Crystal record: Cs2TiWI6 (P-3m1)

The starting structure is that of CsVBr3 (P6_3/mmc), with V replaced by equal parts of Ti and W and Br replaced by I in one ordered arrangement.

How was it computed?
We optimised the atoms and lattice with plane-wave PBE in Quantum ESPRESSO, keeping the symmetry. For comparison we relaxed it with the machine-learned potential PET-MAD-S 1.6 and PBEsol (VASP).

Computing times, on virtual CPUs of a shared server
Method | k-points | One run
PBE (Quantum ESPRESSO) | 4×4×6 | 3.2 min on 8 CPUs
PBEsol (VASP) | 4×4×6 | not given
r2SCAN (VASP) | 4×4×6 | not given
PET-MAD-S 1.6 | n/a | under 1 s on 1 CPU
One run is the wall time to compute the 10-atom cell from scratch, at fixed geometry with those k-points, plus any analysis of its bands, orbitals and charges, which differs between methods.

A machine-learned potential finds that this structure, once disturbed, distorts and gains at least 54 meV per atom. The density of states is a broadened average over interpolated bands, and can be 20% or more from the value at the Fermi level itself. The formation energy's elemental references include the I2 molecule.

Where are the atoms?
The crystal is trigonal, P-3m1 (No. 164), with a = 8.858 Å, c = 5.794 Å. Its sites are Ti 1a (0, 0, 0); I 6i (0.1612, 0.3224, 0.258); Cs 2d (2/3, 1/3, 0.245); W 1b (0, 0, 1/2).

What is known of its stability?
At 0 K, PET-MAD-S 1.6 finds it unstable, with imaginary vibration at the zone centre (down to 199i cm⁻¹).

What does the calculation predict?
Method | Formation energy (eV/atom) | Volume per atom (Å³) | Bulk modulus (GPa) | Density of states at E_F (states/eV per atom)
PBE | −0.766 | 39.36 | n/a | 0.46
PET-MAD-S 1.6 | −0.918 | 37.19 | 18 | n/a
PBEsol | −0.865 | 35.75 | n/a | 0.44

It has no band gap in PBE, and the states at the Fermi level are mainly Ti d and W d.